Computed properties of Ga3AlBAs5 (Cm)

The starting structure is that of GaAs (F-43m), with 1/5 of the Ga replaced by B and 1/5 of the Ga replaced by Al in one ordered arrangement.

HSE06: hybrid DFT (our DFT code), gave the structure
r2SCAN: meta-GGA DFT (our DFT code), relaxed for itself
MACE-MPA-0: machine-learned potential, relaxed for itself

Computing times, on virtual CPUs of a shared Intel Xeon server
Method | k-points | One run
HSE06 (our DFT code) | 6×6×6 | 1.9 min on 8 CPUs
HSE06 (VASP) | 4×4×4 | not given
r2SCAN (our DFT code) | 6×6×6 | 3.4 min on 1 CPU
mBEEF (VASP) | 6×6×6 | not given
r2SCAN+D3(BJ) (our DFT code) | 6×6×6 | 2.7 min on 1 CPU
sX-LDA (VASP) | 4×4×4 | not given
MACE-MPA-0 | n/a | under 1 s on 1 CPU
One run is the wall time to compute the 10-atom cell from scratch, at fixed geometry with those k-points, plus any analysis of its bands, orbitals and charges, which differs between methods. Semilocal runs correct the energies, forces and stresses of HSE06 (VASP) for a coarse k-mesh, and a single run's time leaves them out.

data_Ga3AlBAs5
_symmetry_space_group_name_H-M 'Cm'
_symmetry_Int_Tables_number 8
_cell_length_a 12.876
_cell_length_b 3.877
_cell_length_c 9.541
_cell_angle_alpha 90
_cell_angle_beta 119.01
_cell_angle_gamma 90
loop_
_atom_site_label
_atom_site_fract_x
_atom_site_fract_y
_atom_site_fract_z
B1 0.8017 0 0.2055
Al1 0.0041 0 0.0055
Ga1 0.5928 0 0.3923
Ga2 0.2065 0 0.8174
Ga3 0.3969 0 0.5834
As1 0.7939 0 0.4193
As2 0.4044 0 0.844
As3 0.9764 0 0.2435
As4 0.6055 0 0.656
As5 0.2178 0 0.0831

Method | Band gap (eV) | Formation energy (eV/atom) | Volume per atom (Å³) | Bulk modulus (GPa)
HSE06 | 1.28 | −0.331 | 20.82 | n/a
r2SCAN | 0.90 | −0.331 | 20.77 | n/a
MACE-MPA-0 | n/a | −0.207 | 21.59 | 73

In HSE06 the gap is indirect; the valence edge is mainly As p. PBEsol in our DFT code disagrees on the band gap, giving 0.54 eV. WC in the program GPAW disagrees on the band gap, giving 0.56 eV.

At 0 K, PBEsol in our DFT code finds no imaginary vibration at the zone centre.